Relaxed structures: Sc5Ir4Ga

One point defect at a time was put into Sc5Ir4Ga: Sc-on-Ir antisite (site 1 of 2); Ga-on-Ir antisite (site 1 of 2). The perfect cell has 40 atoms. Its lattice was held, and the atoms relaxed.

Sc5Ir4Ga (P4/mmm), relaxed in PBEsol:
{"group": "P4/mmm", "cell": {"a": 3.209, "c": 16.12}, "sites": [["Ga", "1d", 0.5, 0.5, 0.5], ["Ir", "2h", 0.5, 0.5, 0.0986], ["Ir", "2h", 0.5, 0.5, 0.2974], ["Sc", "1a", 0, 0, 0], ["Sc", "2g", 0, 0, 0.197], ["Sc", "2g", 0, 0, 0.393]]}

A neutral Sc-on-Ir antisite (site 1 of 2) in Sc5Ir4Ga (P4/mmm), 40-atom cell, spin-polarized, relaxed in PBEsol:
{"group": "I4mm", "cell": {"a": 6.418, "c": 32.24}, "sites": [["Ga", "2a", 0, 0, 0.0004], ["Ga", "2a", 0, 0, 0.4999], ["Ga", "4b", 0, 0.5, 0.0003], ["Ir", "2a", 0, 0, 0.1004], ["Ir", "2a", 0, 0, 0.2024], ["Ir", "2a", 0, 0, 0.396], ["Ir", "2a", 0, 0, 0.6011], ["Ir", "2a", 0, 0, 0.6987], ["Ir", "2a", 0, 0, 0.7994], ["Ir", "2a", 0, 0, 0.9016], ["Ir", "4b", 0, 0.5, 0.1005], ["Ir", "4b", 0, 0.5, 0.1992], ["Ir", "4b", 0, 0.5, 0.2993], ["Ir", "4b", 0, 0.5, 0.4007], ["Sc", "2a", 0, 0, 0.2998], ["Sc", "8c", 0.2421, 0.2421, 0.8508], ["Sc", "8c", 0.2428, 0.2428, 0.7482], ["Sc", "8c", 0.2487, 0.2487, 0.1505], ["Sc", "8c", 0.2488, 0.2488, 0.4477], ["Sc", "8c", 0.2498, 0.2498, 0.553]]}

A neutral Ga-on-Ir antisite (site 1 of 2) in Sc5Ir4Ga (P4/mmm), 40-atom cell, relaxed in PBEsol:
{"group": "I4mm", "cell": {"a": 6.418, "c": 32.24}, "sites": [["Ga", "2a", 0, 0, 0.0006], ["Ga", "2a", 0, 0, 0.2994], ["Ga", "2a", 0, 0, 0.4995], ["Ga", "4b", 0, 0.5, 0.0001], ["Ir", "2a", 0, 0, 0.1006], ["Ir", "2a", 0, 0, 0.201], ["Ir", "2a", 0, 0, 0.3989], ["Ir", "2a", 0, 0, 0.6012], ["Ir", "2a", 0, 0, 0.7003], ["Ir", "2a", 0, 0, 0.7994], ["Ir", "2a", 0, 0, 0.8992], ["Ir", "4b", 0, 0.5, 0.101], ["Ir", "4b", 0, 0.5, 0.2003], ["Ir", "4b", 0, 0.5, 0.2993], ["Ir", "4b", 0, 0.5, 0.3992], ["Sc", "8c", 0.2479, 0.2479, 0.8492], ["Sc", "8c", 0.2481, 0.2481, 0.7495], ["Sc", "8c", 0.2495, 0.2495, 0.5532], ["Sc", "8c", 0.2496, 0.2496, 0.1512], ["Sc", "8c", 0.2496, 0.2496, 0.9469]]}
